Triclinic Os4Sb4Te3S from first principles

This crystal was derived from OsSbTe (P21/c) by replacing 25% of the Te by S in an ordered pattern.

Structure relaxed by HSE06 in the program VASP. Relaxed separately: r2SCAN (VASP) and the machine-learned potential PET-MAD-S 1.6.

Computing times, on virtual CPUs of a shared Intel Xeon server
Method | k-points | One run
HSE06 (VASP) | 3×3×3 | 12 min on 16 CPUs
r2SCAN (VASP) | 5×4×4 | 2.7 min on 4 CPUs
MS-PBEl (VASP) | 5×4×4 | 4.9 min on 2 CPUs
B3LYP (VASP) | 3×2×3 | 5.1 min on 12 CPUs
PET-MAD-S 1.6 | n/a | under 1 s on 1 CPU
One run is the wall time to compute the 12-atom cell from scratch, at fixed geometry with those k-points, plus any analysis of its bands, orbitals and charges, which differs between methods. Semilocal runs correct the energies, forces and stresses of HSE06 (VASP) for a coarse k-mesh, and a single run's time leaves them out.

Spin-orbit coupling is left out of the properties listed below, though the crystal holds Os, Sb and Te. The formation energy's elemental references include the S8 molecule. The HSE06 k-mesh is coarse, which can put its gap about 0.05 eV off.

The crystal is triclinic (P1). Its primitive cell in fractional coordinates:
a, b, c = 6.514, 6.443, 6.576 Å; α, β, γ = 89.04°, 113.29°, 90.85°
Sb 0.3599 0.6396 0.1137
Sb 0.6373 0.3573 0.8855
Sb 0.6433 0.1388 0.3832
Sb 0.3532 0.8686 0.6218
S 0.1475 0.1309 0.8203
Te 0.8494 0.8676 0.1841
Te 0.8447 0.6335 0.685
Te 0.155 0.3654 0.3162
Os 0.2186 0.4881 0.7083
Os 0.7792 0.4995 0.2967
Os 0.7897 0.0057 0.7956
Os 0.2221 0.0052 0.1895

At 0 K, PET-MAD-S 1.6 finds no imaginary vibration at the zone centre. Its HSE06 energy of mixing from OsSbTe and OsSbS in the P21/c structure is +46 meV/atom.

Property | Method and value
Band gap (eV) | HSE06 gives 1.53, r2SCAN gives 0.98
Formation energy (eV/atom) | HSE06 gives −0.252, r2SCAN gives −0.161, PET-MAD-S 1.6 gives −0.140
Volume per atom (Å³) | HSE06 gives 21.12, r2SCAN gives 21.60, PET-MAD-S 1.6 gives 21.67
Bulk modulus (GPa) | PET-MAD-S 1.6 gives 125

In HSE06 the gap is indirect. In Quantum ESPRESSO, PBEsol gives a formation energy of −0.078 eV/atom (while in VASP it gives −0.123 eV/atom).